Computed properties of Cd6SO5 (R3)

This crystal was modelled from CdO (Cmc21) by replacing 16.7% of the O by S in an ordered pattern.

Method
We optimised the atoms and lattice with plane-wave HSE06 in VASP, keeping the symmetry. For comparison we relaxed it with r2SCAN (VASP), the machine-learned potential MACE-MPA-0 and PBEsol (GPAW).

Computing times, on virtual CPUs of a shared Intel Xeon server
Method | k-points | One run
HSE06 (VASP) | 3×3×3 | not given
PBEsol (GPAW) | 5×5×5 | 2 min on 6 CPUs
r2SCAN (VASP) | 5×5×5 | not given
MACE-MPA-0 | n/a | under 1 s on 1 CPU
One run is the wall time to compute the 12-atom cell from scratch, at fixed geometry with those k-points, plus any analysis of its bands, orbitals and charges, which differs between methods. Semilocal runs correct the energies, forces and stresses of HSE06 (VASP) for a coarse k-mesh, and a single run's time leaves them out.

The formation energy's elemental references include the S8 molecule. The HSE06 k-mesh is coarse, which can put its gap about 0.05 eV off.

Properties
Property | HSE06 | r2SCAN | MACE-MPA-0 | PBEsol
Band gap (eV) | 1.23 | 0.38 | n/a | 0.00
Formation energy (eV/atom) | −0.958 | −1.094 | −1.042 | −0.926
Volume per atom (Å³) | 17.71 | 17.64 | 18.17 | 17.15
Bulk modulus (GPa) | n/a | n/a | 80 | n/a
Harmonic-mean electron mass (m_e) | n/a | 0.076 | n/a | n/a
Harmonic-mean hole mass (m_e) | n/a | 0.26 | n/a | n/a

In HSE06 the valence edge is mainly O p; the conduction edge is mainly Cd s and O s.

Stability
At 0 K, MACE-MPA-0 finds no imaginary vibration in a supercell of 48 atoms. Its HSE06 energy of mixing from CdO and CdS in the P63mc structure is +30 meV/atom.

Structure
data_Cd6SO5
_symmetry_space_group_name_H-M 'R3'
_symmetry_Int_Tables_number 146
_cell_length_a 6.462
_cell_length_b 6.462
_cell_length_c 17.629
_cell_angle_alpha 90
_cell_angle_beta 90
_cell_angle_gamma 120
loop_
_atom_site_label
_atom_site_fract_x
_atom_site_fract_y
_atom_site_fract_z
S1 0 0 0.1956
O1 0 0 0.8772
O2 0 0 0.5327
O3 0.3436 0.0064 0.0349
Cd1 0 0 0.3377
Cd2 0 0 0.0061
Cd3 0 0 0.6589
Cd4 0.3786 0.0079 0.1605